Relaxed structures from a DFT study of B on O's site in LiNbO3 (R3c)

They can include metastable forms and reference structures, such as a clean host or a free molecule. Learned potentials proposed many of the starting structures, and made any amorphous part.

A periodic cell (BLi16Nb16O47, charge +3), relaxed in r2SCAN:
80
Lattice="-5.1376 -8.8986 0 -10.2753 0 0 -5.1376 -2.9662 -9.2559" pbc="T T T"
Li -7.757 -7.409 -9.251
Nb -12.913 -10.291 -8.639
Nb -15.417 -5.977 -8.583
Nb -10.255 -5.9 -8.567
Nb -17.995 -10.364 -8.533
O -14.539 -10.555 -7.719
O -9.432 -10.543 -7.655
O -12.161 -8.859 -7.667
O -17.306 -8.821 -7.669
O -14.429 -7.323 -7.658
O -9.227 -7.241 -7.701
O -11.928 -6.143 -7.683
O -9.613 -4.362 -7.671
O -11.883 -2.824 -7.661
O -6.805 -2.837 -7.662
O -6.767 -6.06 -7.649
O -14.597 -4.446 -7.61
Li -10.241 -8.801 -7.14
Li -12.715 -4.49 -6.981
Li -15.454 -8.927 -6.934
Li -7.817 -4.488 -6.897
Nb -5.278 -3.112 -6.556
Nb -12.922 -7.389 -6.29
Nb -10.268 -2.93 -6.261
Nb -7.688 -7.405 -6.235
O -16.03 -10.259 -5.4
O -8.694 -8.771 -5.353
O -11.143 -7.651 -5.419
O -8.391 -5.859 -5.372
O -13.496 -5.846 -5.365
O -11.342 -4.257 -5.373
O -6.162 -4.279 -5.368
O -13.797 -8.762 -5.328
O -16.294 -7.565 -5.349
O -8.623 -3.145 -5.348
O -13.839 -3.001 -5.184
Li -10.253 -5.774 -4.715
Li -17.747 -10.261 -4.646
Li -5.137 -5.891 -4.601
B -4.473 -2.147 -4.596
Li -7.861 -1.516 -4.496
Nb -10.32 -8.661 -4.001
Nb -15.388 -8.856 -3.927
Nb -12.799 -4.477 -3.88
Nb -7.716 -4.457 -3.909
O -4.251 -1.555 -3.373
O -11.916 -9.127 -3.13
O -6.832 -9.126 -3.094
O -6.708 -5.804 -3.054
O -9.416 -4.648 -3.065
O -4.232 -4.629 -3.054
O -9.532 -7.357 -2.979
O -14.72 -7.344 -3.024
O -11.828 -5.869 -3.046
O -12.134 -2.928 -3.006
O -7.045 -2.903 -3.041
O -9.28 -1.331 -3.032
Li -7.638 -7.441 -2.35
Li -10.216 -2.959 -2.395
Li -12.865 -7.429 -2.265
Li -5.194 -3.027 -2.195
Nb -10.303 -5.895 -1.594
Nb -5.132 -5.907 -1.614
Nb -7.696 -1.484 -1.603
Nb -2.491 -1.483 -1.601
O -13.488 -8.805 -0.76
O -8.407 -8.838 -0.817
O -6.159 -7.279 -0.754
O -3.574 -2.81 -0.786
O -11.268 -7.257 -0.717
O -13.754 -6.103 -0.709
O -8.605 -6.05 -0.718
O -5.811 -4.364 -0.742
O -10.981 -4.347 -0.716
O -8.702 -2.828 -0.724
O -11.154 -1.597 -0.66
O -6.015 -1.644 -0.749
Li -15.369 -8.809 -0.283
Li -10.275 -8.888 -0.025
Li -7.654 -4.391 -0.04

A periodic cell (BLi16Nb16O47, charge +3), relaxed in r2SCAN:
80
Lattice="-5.1376 -8.8986 0 -10.2753 0 0 -5.1376 -2.9662 -9.2559" pbc="T T T"
Li -7.758 -7.422 -9.211
Li -10.402 -3.034 -9.199
Nb -13.131 -10.386 -8.882
Nb -10.237 -5.929 -8.558
Nb -17.961 -10.361 -8.531
Nb -15.405 -5.996 -8.548
O -14.571 -10.557 -7.689
O -9.359 -10.576 -7.653
O -14.376 -7.327 -7.669
O -9.211 -7.271 -7.686
O -11.922 -6.298 -7.671
O -14.679 -4.386 -7.698
O -11.852 -2.855 -7.673
O -17.284 -8.83 -7.638
O -6.768 -6.08 -7.605
O -9.622 -4.395 -7.649
O -6.784 -2.704 -7.591
O -12.054 -9.271 -7.326
Li -10.057 -8.823 -6.982
Li -12.685 -4.547 -7.037
Li -15.418 -8.905 -6.888
Li -7.734 -4.416 -6.895
B -11.647 -10.477 -6.801
Nb -4.944 -3.15 -6.28
Nb -12.854 -7.401 -6.173
Nb -7.69 -7.389 -6.223
Nb -10.301 -2.948 -6.207
O -8.781 -8.773 -5.374
O -11.294 -4.344 -5.367
O -16.115 -10.317 -5.336
O -13.87 -8.776 -5.331
O -16.324 -7.586 -5.307
O -11.181 -7.644 -5.295
O -13.53 -5.865 -5.336
O -8.372 -5.854 -5.343
O -6.106 -4.254 -5.314
O -8.614 -3.123 -5.344
O -13.676 -3.06 -5.237
Li -10.264 -5.878 -4.708
Li -7.707 -10.289 -4.642
Li -5.161 -5.943 -4.537
Li -7.854 -1.477 -4.468
Nb -15.417 -8.886 -3.905
Nb -12.839 -4.435 -3.908
Nb -7.715 -4.421 -3.899
Nb -10.185 -8.78 -3.838
O -11.914 -9.123 -3.101
O -4.164 -1.376 -3.087
O -6.84 -9.101 -3.033
O -14.754 -7.354 -3.01
O -11.837 -5.844 -3.031
O -6.692 -5.771 -3.043
O -9.395 -4.622 -3.028
O -4.209 -4.64 -3.024
O -12.104 -2.94 -2.97
O -7.031 -2.883 -3.033
O -9.281 -1.344 -3.026
O -9.499 -7.328 -2.938
Li -7.589 -7.392 -2.528
Li -12.881 -7.453 -2.31
Li -5.15 -2.961 -2.317
Li -10.194 -2.935 -2.325
Nb -2.521 -1.565 -1.656
Nb -10.389 -5.862 -1.645
Nb -5.139 -5.931 -1.573
Nb -7.698 -1.453 -1.605
O -13.491 -8.793 -0.752
O -8.489 -8.866 -0.74
O -11.226 -7.271 -0.717
O -6.194 -7.279 -0.71
O -13.742 -6.108 -0.695
O -8.614 -5.952 -0.672
O -5.821 -4.391 -0.723
O -11.004 -4.35 -0.694
O -8.744 -2.795 -0.727
O -3.575 -2.846 -0.739
O -6.057 -1.687 -0.683
O -11.217 -1.618 -0.654
Li -15.382 -8.86 -0.08
Li -7.684 -4.279 -0.082

A periodic cell (BLi38Nb38O113, charge +5), relaxed in r2SCAN:
190
Lattice="7.7065 10.3818 4.6279 12.8441 -1.4831 -4.6279 -5.1376 11.8649 -4.6279" pbc="T T T"
O 8.534 8.849 -7.748
O 6.214 10.618 -7.551
O 8.635 11.862 -7.379
O 10.603 13.143 -7.387
Li 10.428 8.838 -6.965
Li 5.115 8.927 -6.906
B 9.47 12.706 -6.693
Nb 7.839 10.023 -6.505
Nb 10.342 15.123 -6.358
Nb 10.274 5.951 -6.257
Nb 2.569 10.385 -6.237
O 9.251 13.285 -5.479
O 9.294 4.56 -5.356
O 11.939 5.749 -5.353
O 6.82 5.76 -5.37
O 4.477 7.507 -5.361
O 9.581 7.481 -5.382
O 1.569 9.038 -5.357
O 6.748 9.025 -5.377
O 11.824 9.032 -5.383
O -0.912 10.223 -5.356
O 4.256 10.218 -5.374
O 9.334 10.262 -5.355
O 1.904 11.949 -5.361
O 12.148 11.925 -5.35
O 4.169 13.47 -5.35
O 11.888 14.64 -5.394
O 11.804 17.894 -5.388
O 12.211 2.96 -5.279
O 6.858 14.56 -5.343
O 9.511 16.38 -5.297
Li 10.293 2.951 -4.65
Li 2.589 7.436 -4.616
Li 7.697 7.394 -4.601
Li 12.849 7.451 -4.628
Li 0.094 11.794 -4.625
Li 12.764 16.278 -4.615
Li 7.663 16.381 -4.625
Li 4.932 11.848 -4.485
Li 10.31 11.794 -4.456
Nb -2.42 13.147 -4.313
Nb 15.337 17.602 -4.066
Nb 7.793 4.454 -3.963
Nb 10.241 -0.006 -3.938
Nb 12.836 4.525 -3.921
Nb 0.023 8.908 -3.912
Nb 5.127 8.921 -3.924
Nb 10.288 8.906 -3.937
Nb 2.527 13.34 -3.94
Nb 12.828 13.349 -3.909
Nb 7.776 13.499 -3.857
Nb 10.268 17.844 -3.886
Li 12.779 1.567 -3.572
O 10.935 1.567 -3.085
O 13.858 3.119 -3.059
O 8.393 5.994 -3.052
O 6.143 7.568 -3.063
O 10.947 10.445 -3.055
O 0.679 10.467 -3.055
O 5.832 10.501 -3.116
O 16.096 10.466 -3.053
O -1.583 11.971 -3.081
O 8.689 12.002 -3.119
O 0.864 13.198 -3.05
O 6.087 13.154 -3.124
O 16.31 13.168 -3.053
O 3.26 14.904 -3.073
O 13.507 14.917 -3.075
O 6.168 16.427 -3.061
O 16.401 16.402 -3.067
O 11.283 16.476 -3.055
O 3.457 17.613 -3.064
O 8.602 -0.161 -3.035
O 5.814 1.564 -3.049
O 3.563 3.11 -3.034
O 8.699 3.099 -3.018
O 6.034 4.322 -3.05
O 11.189 4.277 -3.024
O 3.262 6.012 -3.043
O 13.547 6.03 -3.038
O 1.009 7.555 -3.046
O 11.267 7.555 -3.049
O -1.667 8.69 -3.047
O 3.474 8.747 -3.037
O 8.595 8.721 -3.046
O 13.739 8.738 -3.037
O 3.555 12.019 -3.05
O 13.823 12.007 -3.027
O 11.148 13.181 -3.05
O 8.495 14.935 -2.995
O 0.958 16.412 -3.05
O 8.6 17.644 -3.017
O 13.762 17.664 -3.038
O 10.981 19.375 -3.038
Li 5.138 6.036 -2.4
Li 7.712 10.429 -2.379
Li 7.703 1.486 -2.318
Li 10.294 5.93 -2.313
Li 0.023 5.967 -2.314
Li 15.402 6.1 -2.348
Li 2.566 10.402 -2.302
Li 12.833 10.398 -2.3
Li 5.17 14.802 -2.321
Li 15.388 14.804 -2.32
Li 10.354 14.866 -2.267
Li 7.746 19.291 -2.329
Li -0.031 14.818 -2.226
Nb -0.008 2.982 -1.705
Nb 5.232 3.109 -1.731
Nb 2.597 16.219 -1.666
Nb 5.188 20.611 -1.715
Nb 10.328 2.909 -1.625
Nb 2.57 7.442 -1.6
Nb 12.837 7.446 -1.591
Nb 17.951 7.383 -1.624
Nb 7.742 7.472 -1.645
Nb -0.004 11.886 -1.606
Nb 5.148 11.858 -1.607
Nb 10.265 11.882 -1.603
Nb 15.408 11.865 -1.606
Nb 12.86 16.337 -1.605
Nb 7.704 16.376 -1.558
O 4.208 1.584 -0.751
O 6.821 2.803 -0.753
O 6.718 6.031 -0.763
O 9.27 10.506 -0.758
O 4.482 13.43 -0.772
O 1.833 17.807 -0.76
O 4.135 19.361 -0.774
O 1.809 -0.004 -0.742
O 4.406 4.454 -0.677
O 9.641 4.484 -0.735
O 1.554 6.085 -0.746
O 11.847 6.072 -0.738
O 4.248 7.221 -0.738
O 9.371 7.232 -0.726
O 14.523 7.247 -0.724
O 6.999 8.948 -0.724
O 17.342 8.937 -0.681
O 1.892 8.981 -0.729
O 12.155 8.979 -0.722
O 4.155 10.517 -0.74
O 14.416 10.512 -0.729
O 19.597 10.554 -0.673
O 1.672 11.702 -0.735
O 6.826 11.694 -0.743
O 11.929 11.697 -0.722
O 17.096 11.666 -0.73
O 9.589 13.418 -0.719
O 14.739 13.417 -0.729
O 1.557 14.947 -0.74
O 6.723 14.966 -0.741
O 11.847 14.978 -0.737
O 4.235 16.144 -0.729
O 9.385 16.177 -0.704
O 6.995 17.897 -0.719
O 1.66 20.53 -0.747
O 1.632 2.759 -0.637
Li 2.492 4.489 -0.182
Li 7.768 4.428 -0.053
Li 7.708 13.359 -0.053
Li 12.844 13.354 -0.081
Li 5.102 8.905 -0.003
Li 10.27 8.918 -0.05
Li 15.398 8.911 -0.005
Li 2.585 13.356 0.01
Li 5.154 17.799 0.022
Nb 5.275 5.936 0.605
Nb 10.257 5.857 0.666
Nb 2.55 10.418 0.699
Nb 7.693 10.374 0.678
Nb 12.849 10.391 0.712
Nb 5.131 14.841 0.698
Nb 10.293 14.868 0.698
O 3.466 5.795 1.565
O 5.81 7.459 1.577
O 10.98 7.451 1.564
O 8.702 9.028 1.57
O 13.851 9.034 1.589
O 3.593 9.064 1.571
O 6.063 10.21 1.633
O 11.173 10.195 1.594
O 8.399 11.91 1.582
O 6.132 13.458 1.581
O 8.613 14.673 1.603
O 5.832 16.36 1.592
Li 10.289 11.868 1.996
Li 7.705 7.423 2.239
Li 5.118 11.867 2.302
Li 7.621 10.339 4.072

A periodic cell (BLi38Nb38O113, charge +5), relaxed in r2SCAN:
190
Lattice="7.7065 10.3818 4.6279 12.8441 -1.4831 -4.6279 -5.1376 11.8649 -4.6279" pbc="T T T"
O 8.456 8.924 -7.722
O 6.187 10.556 -7.631
O 8.636 11.969 -7.416
Li 10.368 8.867 -6.976
Li 5.102 8.912 -6.942
Nb 7.743 10.065 -6.406
Nb 10.365 15.016 -6.39
Nb 10.261 5.94 -6.256
Nb 2.581 10.35 -6.229
B 8.394 12.563 -6.214
O 7.261 12.144 -5.508
O 9.169 13.434 -5.49
O 6.797 5.811 -5.404
O 4.439 7.477 -5.361
O 9.576 7.477 -5.379
O 6.707 8.96 -5.366
O 11.826 9.035 -5.375
O -0.896 10.19 -5.359
O 4.277 10.191 -5.38
O 1.921 11.939 -5.385
O 12.185 11.935 -5.38
O 4.225 13.482 -5.359
O 11.89 14.64 -5.357
O 9.556 16.368 -5.358
O 11.841 17.912 -5.385
O 12.203 2.963 -5.31
O 9.274 4.56 -5.349
O 11.92 5.733 -5.34
O 1.585 9.014 -5.348
O 9.33 10.241 -5.348
Li 10.296 2.955 -4.918
Li 0.066 11.818 -4.653
Li 5.144 11.875 -4.666
Li 12.806 16.282 -4.66
Li 2.543 7.392 -4.616
Li 7.709 7.448 -4.588
Li 12.837 7.438 -4.637
Li 10.423 11.763 -4.554
Li 7.791 16.522 -4.491
Nb 7.597 4.603 -4.111
Nb 2.582 13.317 -3.951
Nb -2.37 13.392 -4.049
Nb 15.357 17.651 -4.039
Nb 10.27 17.852 -3.96
Nb 10.256 0.012 -3.939
Nb 12.845 4.502 -3.923
Nb 0.002 8.893 -3.922
Nb 5.102 8.905 -3.898
Nb 10.284 8.897 -3.94
Nb 12.826 13.335 -3.914
Li 12.782 1.599 -3.731
Nb 7.784 13.231 -3.742
O 8.409 14.89 -3.16
O 8.496 3.029 -3.097
O 13.831 3.096 -3.071
O 5.995 4.301 -3.084
O 3.235 6.002 -3.07
O 8.39 5.956 -3.065
O 0.995 7.537 -3.051
O 6.126 7.543 -3.055
O 11.271 7.543 -3.05
O 8.594 8.684 -3.057
O 0.667 10.448 -3.059
O 16.089 10.449 -3.054
O 5.844 10.467 -3.101
O 3.579 11.983 -3.065
O 11.125 13.13 -3.075
O 0.913 13.159 -3.067
O 6.037 13.191 -3.13
O 16.317 13.155 -3.073
O -1.868 14.916 -3.058
O 3.253 14.889 -3.063
O 13.506 14.901 -3.075
O 6.183 16.4 -3.109
O 11.274 16.444 -3.076
O 16.392 16.417 -3.057
O 3.464 17.595 -3.072
O 8.618 17.627 -3.057
O 13.741 17.653 -3.056
O 8.615 -0.178 -3.04
O 5.785 1.547 -3.049
O 10.96 1.578 -3.033
O 3.54 3.096 -3.035
O 11.198 4.225 -2.962
O 13.541 6.01 -3.04
O -1.678 8.686 -3.048
O 3.448 8.744 -3.032
O 13.732 8.732 -3.043
O 10.954 10.434 -3.049
O 8.683 11.865 -2.951
O -1.6 12.005 -3.032
O 13.826 11.988 -3.043
O 0.979 16.437 -3.049
O 10.976 19.351 -3.05
Li 5.159 14.825 -2.355
Li 15.384 14.782 -2.421
Li 7.561 1.362 -2.341
Li 0.003 5.949 -2.32
Li 10.308 5.94 -2.283
Li 5.098 5.992 -2.346
Li 15.416 6.037 -2.342
Li 7.68 10.302 -2.276
Li 2.548 10.387 -2.306
Li 12.856 10.38 -2.314
Li 0.011 14.814 -2.291
Li 10.268 14.815 -2.341
Li 7.691 19.285 -2.309
Nb 9.915 2.989 -1.918
Nb 5.204 3.056 -1.675
Nb 2.598 16.24 -1.659
Nb 12.735 16.339 -1.679
Nb 2.556 7.423 -1.601
Nb 7.731 7.428 -1.636
Nb 12.832 7.444 -1.612
Nb 17.984 7.416 -1.624
Nb 5.127 11.835 -1.609
Nb 0.019 11.867 -1.617
Nb 15.398 11.852 -1.615
Nb 7.701 16.322 -1.609
Nb 5.129 20.771 -1.587
Nb 10.334 11.828 -1.546
O 6.834 2.803 -0.759
O 9.642 4.462 -0.759
O 6.717 6.03 -0.753
O 4.244 7.228 -0.752
O 6.824 11.675 -0.761
O 4.471 13.404 -0.778
O 14.715 13.424 -0.787
O 6.729 14.933 -0.768
O 9.395 16.11 -0.79
O 1.868 17.831 -0.754
O 1.869 0.06 -0.666
O 4.186 1.617 -0.735
O 1.611 2.772 -0.671
O 4.44 4.504 -0.734
O 1.553 6.064 -0.733
O 11.862 6.069 -0.737
O 9.383 7.198 -0.746
O 14.531 7.245 -0.738
O 7.031 8.945 -0.741
O 1.879 8.962 -0.728
O 12.155 8.968 -0.719
O 17.342 8.962 -0.707
O 4.155 10.494 -0.736
O 9.326 10.47 -0.702
O 14.436 10.502 -0.713
O 19.607 10.569 -0.662
O 1.687 11.684 -0.744
O 12.005 11.687 -0.718
O 17.094 11.677 -0.737
O 9.601 13.387 -0.749
O 11.862 14.95 -0.745
O 1.566 14.963 -0.736
O 4.253 16.135 -0.747
O 7.026 17.842 -0.736
O 4.137 19.388 -0.747
O 1.677 20.567 -0.742
Li 2.547 4.468 -0.103
Li 7.713 13.335 -0.062
Li 7.754 4.448 0.009
Li 5.123 8.896 -0.006
Li 10.274 8.87 0.034
Li 15.422 8.915 -0.004
Li 2.581 13.343 -0.001
Li 12.849 13.32 -0.024
Li 5.157 17.799 -0.01
Nb 5.236 5.951 0.637
Nb 10.288 5.921 0.701
Nb 2.557 10.391 0.706
Nb 7.709 10.368 0.691
Nb 12.844 10.356 0.728
Nb 5.133 14.829 0.677
Nb 10.287 14.836 0.686
O 3.467 5.816 1.566
O 5.839 7.476 1.565
O 10.94 7.456 1.59
O 3.586 9.043 1.573
O 8.701 9.029 1.595
O 13.858 9.012 1.596
O 6.052 10.216 1.6
O 11.172 10.194 1.613
O 8.42 11.917 1.559
O 6.121 13.445 1.561
O 8.59 14.677 1.556
O 5.817 16.342 1.595
Li 10.295 11.859 2.227
Li 7.74 7.408 2.26
Li 5.112 11.865 2.295
Nb 7.712 13.351 2.888
Li 7.669 10.357 4.368

A periodic cell (BLi16Nb16O47, charge +5), relaxed in r2SCAN:
80
Lattice="-5.1376 -8.8986 0 -10.2753 0 0 -5.1376 -2.9662 -9.2559" pbc="T T T"
Li -12.788 -7.377 -9.171
Li -10.232 -3.029 -9.23
Nb -17.791 -10.357 -8.713
Nb -15.413 -6.112 -8.672
Nb -12.931 -10.324 -8.527
Nb -10.302 -5.893 -8.547
Li -10.303 -8.817 -7.972
O -9.255 -7.256 -7.671
O -14.569 -4.498 -7.704
O -14.557 -10.553 -7.614
O -17.331 -8.854 -7.649
O -12.187 -8.864 -7.588
O -14.444 -7.303 -7.618
O -11.944 -6.197 -7.626
O -6.783 -6.031 -7.57
O -9.691 -4.354 -7.633
O -11.942 -2.828 -7.608
O -6.723 -2.823 -7.551
O -9.385 -10.382 -7.393
Li -12.689 -4.56 -6.982
Li -7.905 -4.409 -6.924
Li -15.433 -8.903 -6.839
Nb -5.218 -3.4 -6.58
Nb -7.66 -7.292 -6.352
Nb -12.826 -7.425 -6.167
Nb -10.354 -2.932 -6.198
B -8.963 -10.218 -6.094
O -8.757 -9.033 -5.435
O -13.532 -5.806 -5.353
O -3.831 -2.524 -5.391
O -16.136 -10.31 -5.291
O -13.859 -8.766 -5.313
O -16.379 -7.623 -5.321
O -8.447 -5.945 -5.293
O -6.14 -4.388 -5.313
O -11.417 -4.269 -5.32
O -8.663 -3.211 -5.335
O -11.17 -7.67 -5.246
Li -10.321 -5.882 -4.81
Li -15.404 -5.977 -4.582
Li -7.985 -1.524 -4.492
Li -12.704 -1.496 -4.271
Nb -15.45 -8.858 -3.903
Nb -7.742 -4.459 -3.897
Nb -10.225 -8.758 -3.775
Nb -12.822 -4.555 -3.819
O -11.913 -9.139 -3.052
O -4.289 -4.613 -3.055
O -7.062 -2.908 -3.066
O -14.761 -7.329 -3.02
O -6.781 -5.814 -2.998
O -9.462 -4.614 -2.995
O -12.233 -2.933 -3.014
O -9.284 -1.316 -3.004
O -4.162 -1.302 -2.977
O -6.8 -9.105 -2.949
O -9.491 -7.321 -2.917
O -11.891 -5.894 -2.948
Li -10.335 -2.858 -2.453
Li -12.912 -7.503 -2.387
Li -5.142 -2.938 -2.352
Li -7.615 -7.462 -2.232
Nb -10.205 -5.851 -1.623
Nb -5.189 -5.895 -1.639
Nb -7.726 -1.512 -1.592
Nb -2.605 -1.501 -1.526
O -13.531 -8.851 -0.708
O -11.209 -7.32 -0.711
O -6.168 -7.233 -0.655
O -5.83 -4.415 -0.655
O -8.73 -2.905 -0.719
O -3.598 -2.865 -0.69
O -11.183 -1.703 -0.683
O -6.061 -1.678 -0.707
O -8.371 -8.834 -0.64
O -13.841 -6.158 -0.624
O -8.629 -6.052 -0.622
O -11.09 -4.453 -0.649
Li -15.459 -8.892 -0.544
Li -2.727 -4.482 -0.041

A periodic cell (BLi38Nb38O113, charge +5), relaxed in r2SCAN:
190
Lattice="7.7065 10.3818 4.6279 12.8441 -1.4831 -4.6279 -5.1376 11.8649 -4.6279" pbc="T T T"
O 8.551 8.823 -7.775
O 6.131 10.524 -7.649
O 8.61 11.871 -7.436
Li 10.444 8.825 -7.05
Li 5.002 8.846 -6.935
Nb 7.636 9.963 -6.674
Nb 10.338 14.958 -6.411
Nb 10.267 5.979 -6.264
Nb 2.564 10.364 -6.257
B 9.054 12.015 -6.14
O 9.057 10.797 -5.451
O 9.275 13.189 -5.475
O 9.289 4.598 -5.357
O 6.832 5.759 -5.36
O 4.48 7.501 -5.373
O 9.572 7.581 -5.419
O 1.577 9.025 -5.351
O 6.761 8.988 -5.379
O 11.745 9.077 -5.375
O -0.896 10.21 -5.354
O 4.26 10.195 -5.4
O 1.904 11.931 -5.365
O 4.17 13.448 -5.355
O 11.899 14.609 -5.372
O 11.821 17.888 -5.385
O 12.181 2.987 -5.306
O 11.921 5.782 -5.343
O 12.143 11.935 -5.342
O 6.88 14.507 -5.343
O 9.556 16.288 -5.326
Li 10.285 3.006 -4.652
Li 12.886 7.45 -4.657
Li 0.07 11.799 -4.657
Li 12.745 16.265 -4.651
Li 2.589 7.416 -4.62
Li 7.707 7.399 -4.591
Li 7.686 16.349 -4.648
Li 4.911 11.823 -4.488
Li 10.436 11.872 -4.328
Nb -2.35 13.361 -4.151
Nb 15.335 17.568 -4.106
Nb 10.176 0.078 -4.037
Nb 2.529 13.325 -3.956
Nb 7.783 4.447 -3.946
Nb 12.835 4.518 -3.933
Nb 10.325 8.816 -3.885
Nb 0.035 8.903 -3.921
Nb 5.119 8.907 -3.922
Nb 12.847 13.38 -3.928
Nb 10.267 17.771 -3.914
Nb 7.773 13.496 -3.815
Li 12.833 1.563 -3.464
O 8.595 -0.181 -3.058
O 10.955 1.52 -3.067
O 5.831 1.554 -3.065
O 13.86 3.12 -3.087
O 6.045 4.3 -3.058
O 8.404 5.99 -3.051
O 6.14 7.559 -3.063
O -1.665 8.68 -3.058
O 8.588 8.729 -3.083
O 13.708 8.717 -3.06
O 10.913 10.433 -3.077
O 16.091 10.448 -3.063
O 5.825 10.499 -3.132
O 3.551 12.008 -3.051
O 6.084 13.162 -3.093
O 16.312 13.169 -3.067
O -1.905 14.867 -3.068
O 3.272 14.88 -3.07
O 13.541 14.917 -3.065
O 0.986 16.415 -3.068
O 6.181 16.416 -3.059
O 11.305 16.444 -3.055
O 16.405 16.404 -3.069
O 3.467 17.595 -3.073
O 10.933 19.332 -3.053
O 3.563 3.098 -3.031
O 8.727 3.087 -3.034
O 11.198 4.249 -3.021
O 3.269 6.012 -3.042
O 13.542 6.024 -3.041
O 1.007 7.548 -3.044
O 11.237 7.495 -3.008
O 3.469 8.745 -3.041
O 0.652 10.464 -3.04
O -1.634 12.005 -3.028
O 8.702 12.03 -3.038
O 13.834 11.995 -3.044
O 0.87 13.181 -3.049
O 11.193 13.167 -3.022
O 8.51 14.935 -2.985
O 8.599 17.624 -3.032
O 13.773 17.671 -3.039
Li 5.146 6.003 -2.367
Li 7.706 10.415 -2.392
Li 7.709 1.482 -2.321
Li 0.015 5.963 -2.321
Li 15.423 6.007 -2.336
Li 2.55 10.393 -2.294
Li 12.81 10.378 -2.318
Li -0.022 14.842 -2.299
Li 5.189 14.811 -2.318
Li 15.422 14.807 -2.301
Li 7.704 19.295 -2.332
Li 10.28 5.863 -2.242
Li 10.369 14.852 -2.244
Nb -0.022 2.993 -1.697
Nb 5.223 3.077 -1.713
Nb 15.351 11.86 -1.652
Nb 2.62 16.202 -1.69
Nb 10.331 2.909 -1.602
Nb 2.579 7.426 -1.602
Nb 12.877 7.425 -1.576
Nb 17.959 7.383 -1.62
Nb 7.739 7.458 -1.64
Nb -0.013 11.904 -1.606
Nb 5.139 11.855 -1.604
Nb 10.265 11.863 -1.572
Nb 12.876 16.326 -1.598
Nb 7.711 16.374 -1.558
Nb 5.15 20.736 -1.617
O 4.219 1.585 -0.766
O 6.836 2.799 -0.753
O 6.719 6.05 -0.758
O 6.823 11.688 -0.752
O 17.092 11.69 -0.759
O 4.481 13.424 -0.772
O 1.825 17.789 -0.782
O 4.132 19.366 -0.781
O 1.872 0.049 -0.712
O 1.611 2.766 -0.678
O 4.438 4.49 -0.729
O 9.669 4.465 -0.73
O 1.556 6.079 -0.745
O 11.864 6.06 -0.73
O 4.248 7.235 -0.729
O 9.376 7.215 -0.733
O 14.544 7.217 -0.73
O 17.314 8.933 -0.715
O 1.889 8.981 -0.744
O 7.011 8.953 -0.741
O 12.166 8.962 -0.734
O 4.146 10.515 -0.734
O 9.29 10.482 -0.737
O 14.43 10.497 -0.735
O 19.58 10.541 -0.702
O 1.645 11.692 -0.727
O 11.957 11.676 -0.738
O 9.605 13.411 -0.706
O 14.753 13.411 -0.738
O 1.577 14.94 -0.749
O 6.73 14.972 -0.737
O 11.863 14.976 -0.727
O 4.248 16.146 -0.738
O 9.393 16.167 -0.705
O 7.003 17.89 -0.718
O 1.665 20.542 -0.743
Li 2.534 4.471 -0.105
Li 7.782 4.452 -0.059
Li 12.851 13.344 -0.058
Li 5.121 8.904 -0.002
Li 10.283 8.888 0.012
Li 15.4 8.87 0.008
Li 2.595 13.337 -0.01
Li 7.705 13.357 -0.041
Li 5.163 17.813 0.005
Nb 5.244 5.934 0.633
Nb 10.301 5.912 0.711
Nb 2.55 10.386 0.704
Nb 7.697 10.376 0.674
Nb 12.842 10.387 0.711
Nb 5.135 14.851 0.699
Nb 10.292 14.857 0.711
O 3.478 5.775 1.591
O 5.826 7.461 1.571
O 10.959 7.471 1.578
O 3.571 9.035 1.572
O 8.699 9.044 1.588
O 13.841 9.021 1.583
O 6.054 10.198 1.613
O 11.172 10.2 1.59
O 8.389 11.913 1.577
O 6.126 13.462 1.561
O 8.607 14.676 1.588
O 5.819 16.371 1.615
Li 10.275 11.859 2.148
Li 7.742 7.413 2.205
Li 5.118 11.858 2.237
Li 7.677 10.365 3.962

A periodic cell (BLi16Nb16O47, charge +5), relaxed in HSE06:
80
Lattice="-5.1376 -8.8986 0 -10.2753 0 0 -5.1376 -2.9662 -9.2559" pbc="T T T"
Li -7.754 -7.463 -9.232
Nb -12.879 -10.244 -9.137
Nb -10.194 -5.949 -8.577
Nb -17.973 -10.389 -8.539
Nb -15.509 -5.977 -8.54
O -9.317 -10.657 -7.652
O -17.341 -8.865 -7.671
O -9.257 -7.273 -7.669
O -11.912 -6.184 -7.684
O -14.976 -4.287 -7.673
O -11.683 -2.746 -7.705
O -12.148 -8.959 -7.638
O -14.433 -7.151 -7.618
O -6.816 -6.165 -7.607
O -9.628 -4.454 -7.638
O -13.573 -10.78 -7.364
Li -12.754 -4.398 -7.193
Li -10.223 -8.941 -7.133
Li -15.454 -8.782 -6.872
Li -7.838 -4.677 -6.733
B -12.696 -9.861 -6.607
Nb -12.737 -7.252 -6.273
Nb -7.728 -7.508 -6.24
Nb -10.243 -3.052 -6.21
Nb -5.102 -3.073 -6.246
O -11.541 -10.518 -5.918
O -13.495 -9.003 -5.683
O -15.897 -10.336 -5.438
O -8.8 -8.803 -5.362
O -16.333 -7.733 -5.359
O -6.172 -4.304 -5.378
O -11.184 -7.569 -5.307
O -8.298 -6.03 -5.252
O -13.506 -5.885 -5.312
O -11.337 -4.261 -5.344
O -8.687 -3.372 -5.241
O -13.86 -3.113 -5.236
Li -7.736 -10.352 -4.663
Li -15.469 -6.026 -4.698
Li -10.223 -5.875 -4.688
Li -7.733 -1.645 -4.387
Nb -15.436 -8.966 -3.911
Nb -10.263 -8.78 -3.864
Nb -12.87 -4.425 -3.926
Nb -7.696 -4.487 -3.847
O -11.901 -9.17 -3.08
O -6.77 -9.149 -3.057
O -14.746 -7.446 -3.104
Li -7.667 -7.421 -3.139
O -9.244 -1.351 -3.05
O -4.154 -1.28 -3.055
O -9.615 -7.358 -2.957
O -11.868 -5.762 -3.013
O -6.662 -5.828 -3.021
O -9.344 -4.703 -2.987
O -4.202 -4.674 -3.001
O -7.05 -2.964 -3.004
O -12.226 -2.925 -3.013
Li -12.899 -7.516 -2.356
Li -10.233 -2.942 -2.358
Li -5.156 -2.911 -2.355
Nb -5.065 -5.894 -1.665
Nb -10.455 -5.849 -1.659
Nb -7.705 -1.516 -1.595
Nb -2.589 -1.537 -1.642
O -13.38 -8.855 -0.725
O -8.438 -8.84 -0.686
O -6.059 -7.357 -0.662
O -11.204 -7.222 -0.7
O -13.759 -6.201 -0.734
O -8.672 -5.946 -0.679
O -5.76 -4.51 -0.687
O -10.985 -4.352 -0.692
O -3.593 -2.82 -0.738
O -8.781 -2.726 -0.678
O -6.079 -1.789 -0.705
O -11.297 -1.636 -0.695
Li -10.101 -0.074 -0.203
Li -5.285 -0.095 -0.156
Li -7.71 -4.256 -0.036
